Trigonal Sn3GeC10 from first principles

This crystal was modelled from Sn3GeSi10 (R3m; itself made from Si by substitution) by replacing Si by C.

Method
VASP relaxed the cell in r2SCAN, with PBE PAW potentials (C, Ge_d, Sn_d), a 520 eV cutoff, Gaussian smearing of 0.1 eV. A copy was also relaxed with the machine-learned potential PET-MAD-S 1.6.

Computing times, on virtual CPUs of a shared Intel Xeon server
Method | k-points | One run
r2SCAN (VASP) | 12×12×12 | 3.1 min on 16 CPUs
SCAN+rVV10 (VASP) | 12×12×12 | 4.3 min on 16 CPUs
PET-MAD-S 1.6 | n/a | under 1 s on 1 CPU
One run is the wall time to compute the 14-atom cell from scratch, at fixed geometry with those k-points, plus any analysis of its bands, orbitals and charges, which differs between methods.

A machine-learned potential finds that this structure, once disturbed, distorts and gains at least 426 meV per atom. The formation energy's elemental references include diamond-cubic C. The density of states is a broadened average over interpolated bands, and can be 20% or more from the value at the Fermi level itself.

Structure
The crystal is trigonal (R3m). Its primitive cell in extended XYZ format, in Å:
14
Lattice="1.581 2.7384 0 -1.581 2.7384 0 0 -1.8256 18.1273" pbc="T T T"
C 0 3.651 15.736
C 0 1.826 16.31
C 0 0 13.7
C 0 3.651 14.272
C 0 0 12.201
C 0 1.826 9.561
C 0 0 5.891
C 0 3.651 6.443
C 0 0 4.418
C 0 1.826 17.786
Ge 0 1.826 11.477
Sn 0 3.651 8.616
Sn 0 1.826 3.442
Sn 0 1.826 0.632

Stability
At 0 K, PET-MAD-S 1.6 finds it unstable against strain. In r2SCAN it is unstable against its elements.

Properties
Formation energy (eV/atom): r2SCAN gives 1.281, PET-MAD-S 1.6 gives 1.288
Volume per atom (Å³): r2SCAN gives 11.21, PET-MAD-S 1.6 gives 11.23
Density of states within 0.4 eV of E_F (states/eV per atom): r2SCAN gives 0.08

It has no band gap in r2SCAN.